Crystal record: Pd2AuGa (P42/mmc)

This crystal was derived from Pd2AuTl (Fm-3m) by rearranging the Au and Tl atoms into a pattern of space group P42/mmc, then replacing Tl by Ga.

The geometry is from r2SCAN (VASP, 450 eV cutoff) under symmetry constraints. Values from PBEsol (VASP) and the machine-learned potential PET-OMat-S follow a separate relaxation.

Computing times, on virtual CPUs of a shared Intel Xeon server
Method | k-points | One run
r2SCAN (VASP) | 5×5×6 | 2.7 min on 4 CPUs
PBEsol (VASP) | 5×5×6 | 4.8 min on 1 CPU
PET-OMat-S | n/a | under 1 s on 1 CPU
One run is the wall time to compute the 16-atom cell from scratch, at fixed geometry with those k-points, plus any analysis of its bands, orbitals and charges, which differs between methods.

A machine-learned potential finds that this structure, once disturbed, distorts and gains at least 7 meV per atom. The density of states is a broadened average over interpolated bands, and can be 20% or more from the value at the Fermi level itself.

The crystal is tetragonal (P42/mmc). Its primitive cell in extended XYZ format, in Å:
16
Lattice="0 -6.5631 0 -6.5631 0 0 0 0 -5.7453" pbc="T T T"
Pd -1.518 -1.763 -1.436
Pd -5.045 -1.763 -4.309
Pd -1.518 -4.8 -4.309
Pd -5.045 -4.8 -1.436
Pd -5.045 -4.8 -4.309
Pd -1.518 -4.8 -1.436
Pd -5.045 -1.763 -1.436
Pd -1.518 -1.763 -4.309
Au 0 0 0
Au -3.282 0 -2.873
Au -3.282 -3.282 -2.873
Au -3.282 0 0
Ga 0 -3.282 -2.873
Ga -3.282 -3.282 0
Ga 0 -3.282 0
Ga 0 0 -2.873

At 0 K, PET-OMat-S finds it unstable, with imaginary vibration at the zone centre (down to 25i cm⁻¹).

Method | Formation energy (eV/atom) | Volume per atom (Å³) | Density of states within 0.4 eV of E_F (states/eV per atom)
r2SCAN | −0.422 | 15.47 | 0.30
PBEsol | −0.432 | 15.08 | 0.32
PET-OMat-S | −0.421 | 15.88 | n/a

It has no band gap in r2SCAN.